Relaxed structures: PbSbS2Br

A uniaxial stress strained PbSbS2Br along [100]. Positive strain is tensile. Indices refer to the conventional cell of the ordered crystal (C2/m). The atoms and the rest of the lattice relaxed, so that the only stress is the imposed one.

PbSbS2Br (C2/m), relaxed in r2SCAN+rVV10 (our DFT code):
{"group": "C2/m", "cell": {"a": 13.82, "b": 4.009, "c": 10.178, "beta": 91.54}, "sites": [["Br", "4i", 0.1399, 0.5, 0.8981], ["Pb", "2a", 0, 0, 0], ["Pb", "2c", 0, 0, 0.5], ["S", "4i", 0.1051, 0, 0.2558], ["S", "4i", 0.1545, 0.5, 0.5473], ["Sb", "4i", 0.2207, 0.5, 0.32]]}

PbSbS2Br (C2/m), relaxed in WC (SIESTA):
{"group": "C2/m", "cell": {"a": 13.751, "b": 4.023, "c": 10.152, "beta": 90.66}, "sites": [["Br", "4i", 0.1412, 0.5, 0.8949], ["Pb", "2a", 0, 0, 0], ["Pb", "2c", 0, 0, 0.5], ["S", "4i", 0.1058, 0, 0.2534], ["S", "4i", 0.1541, 0.5, 0.5504], ["Sb", "4i", 0.2258, 0.5, 0.3167]]}

PbSbS2Br (C2/m), -1% uniaxial strain along [100], relaxed in PBEsol (our DFT code):
{"group": "C2/m", "cell": {"a": 13.563, "b": 3.99, "c": 10.156, "beta": 90.93}, "sites": [["Br", "4i", 0.1405, 0.5, 0.8927], ["Pb", "2a", 0, 0, 0], ["Pb", "2c", 0, 0, 0.5], ["S", "4i", 0.1055, 0, 0.2549], ["S", "4i", 0.1546, 0.5, 0.5489], ["Sb", "4i", 0.2242, 0.5, 0.3194]]}

PbSbS2Br (C2/m), -1% uniaxial strain along [100], relaxed in r2SCAN+rVV10 (our DFT code):
{"group": "C2/m", "cell": {"a": 13.682, "b": 4.02, "c": 10.214, "beta": 91.54}, "sites": [["Br", "4i", 0.1406, 0.5, 0.8979], ["Pb", "2a", 0, 0, 0], ["Pb", "2c", 0, 0, 0.5], ["S", "4i", 0.1045, 0, 0.256], ["S", "4i", 0.1544, 0.5, 0.5472], ["Sb", "4i", 0.221, 0.5, 0.3202]]}

PbSbS2Br (C2/m), -1% uniaxial strain along [100], relaxed in WC (SIESTA):
{"group": "C2/m", "cell": {"a": 13.612, "b": 4.034, "c": 10.193, "beta": 90.64}, "sites": [["Br", "4i", 0.142, 0.5, 0.8949], ["Pb", "2a", 0, 0, 0], ["Pb", "2c", 0, 0, 0.5], ["S", "4i", 0.1051, 0, 0.2536], ["S", "4i", 0.154, 0.5, 0.5503], ["Sb", "4i", 0.2259, 0.5, 0.3169]]}

PbSbS2Br (C2/m), +1% uniaxial strain along [100], relaxed in PBEsol (our DFT code):
{"group": "C2/m", "cell": {"a": 13.837, "b": 3.968, "c": 10.086, "beta": 90.97}, "sites": [["Br", "4i", 0.1389, 0.5, 0.8927], ["Pb", "2a", 0, 0, 0], ["Pb", "2c", 0, 0, 0.5], ["S", "4i", 0.1066, 0, 0.2546], ["S", "4i", 0.1547, 0.5, 0.5492], ["Sb", "4i", 0.2237, 0.5, 0.3191]]}

PbSbS2Br (C2/m), +1% uniaxial strain along [100], relaxed in r2SCAN+rVV10 (our DFT code):
{"group": "C2/m", "cell": {"a": 13.958, "b": 3.998, "c": 10.144, "beta": 91.56}, "sites": [["Br", "4i", 0.1391, 0.5, 0.8981], ["Pb", "2a", 0, 0, 0], ["Pb", "2c", 0, 0, 0.5], ["S", "4i", 0.1056, 0, 0.2556], ["S", "4i", 0.1545, 0.5, 0.5475], ["Sb", "4i", 0.2204, 0.5, 0.3198]]}

PbSbS2Br (C2/m), +1% uniaxial strain along [100], relaxed in WC (SIESTA):
{"group": "C2/m", "cell": {"a": 13.887, "b": 4.013, "c": 10.117, "beta": 90.69}, "sites": [["Br", "4i", 0.1403, 0.5, 0.8946], ["Pb", "2a", 0, 0, 0], ["Pb", "2c", 0, 0, 0.5], ["S", "4i", 0.1064, 0, 0.2533], ["S", "4i", 0.1541, 0.5, 0.5506], ["Sb", "4i", 0.2256, 0.5, 0.3165]]}

PbSbS2Br (C2/m), +2% uniaxial strain along [100], relaxed in PBEsol (our DFT code):
{"group": "C2/m", "cell": {"a": 13.974, "b": 3.958, "c": 10.053, "beta": 91.02}, "sites": [["Br", "4i", 0.138, 0.5, 0.8925], ["Pb", "2a", 0, 0, 0], ["Pb", "2c", 0, 0, 0.5], ["S", "4i", 0.1071, 0, 0.2545], ["S", "4i", 0.1549, 0.5, 0.5494], ["Sb", "4i", 0.2234, 0.5, 0.3189]]}

PbSbS2Br (C2/m), +2% uniaxial strain along [100], relaxed in r2SCAN+rVV10 (our DFT code):
{"group": "C2/m", "cell": {"a": 14.097, "b": 3.988, "c": 10.112, "beta": 91.59}, "sites": [["Br", "4i", 0.1382, 0.5, 0.898], ["Pb", "2a", 0, 0, 0], ["Pb", "2c", 0, 0, 0.5], ["S", "4i", 0.106, 0, 0.2555], ["S", "4i", 0.1546, 0.5, 0.5477], ["Sb", "4i", 0.22, 0.5, 0.3197]]}

PbSbS2Br (C2/m), +2% uniaxial strain along [100], relaxed in WC (SIESTA):
{"group": "C2/m", "cell": {"a": 14.025, "b": 4.003, "c": 10.084, "beta": 90.74}, "sites": [["Br", "4i", 0.1392, 0.5, 0.8942], ["Pb", "2a", 0, 0, 0], ["Pb", "2c", 0, 0, 0.5], ["S", "4i", 0.1069, 0, 0.2532], ["S", "4i", 0.1542, 0.5, 0.5507], ["Sb", "4i", 0.2253, 0.5, 0.3164]]}

PbSbS2Br (C2/m), +2% uniaxial strain along [100], other dimensions held, relaxed in PBEsol (our DFT code):
{"group": "C2/m", "cell": {"a": 13.974, "b": 3.979, "c": 10.121, "beta": 90.95}, "sites": [["Br", "4i", 0.1364, 0.5, 0.8907], ["Pb", "2a", 0, 0, 0], ["Pb", "2c", 0, 0, 0.5], ["S", "4i", 0.1073, 0, 0.2552], ["S", "4i", 0.1546, 0.5, 0.549], ["Sb", "4i", 0.2228, 0.5, 0.3202]]}

PbSbS2Br (C2/m), +2% uniaxial strain along [100], other dimensions held, relaxed in r2SCAN+rVV10 (our DFT code):
{"group": "C2/m", "cell": {"a": 14.097, "b": 4.009, "c": 10.178, "beta": 91.56}, "sites": [["Br", "4i", 0.137, 0.5, 0.8968], ["Pb", "2a", 0, 0, 0], ["Pb", "2c", 0, 0, 0.5], ["S", "4i", 0.106, 0, 0.2561], ["S", "4i", 0.1543, 0.5, 0.5472], ["Sb", "4i", 0.2194, 0.5, 0.3208]]}

PbSbS2Br (C2/m), +2% uniaxial strain along [100], other dimensions held, relaxed in WC (SIESTA):
{"group": "C2/m", "cell": {"a": 14.025, "b": 4.023, "c": 10.154, "beta": 90.69}, "sites": [["Br", "4i", 0.1372, 0.5, 0.8916], ["Pb", "2a", 0, 0, 0], ["Pb", "2c", 0, 0, 0.5], ["S", "4i", 0.107, 0, 0.2538], ["S", "4i", 0.154, 0.5, 0.5504], ["Sb", "4i", 0.2248, 0.5, 0.3178]]}
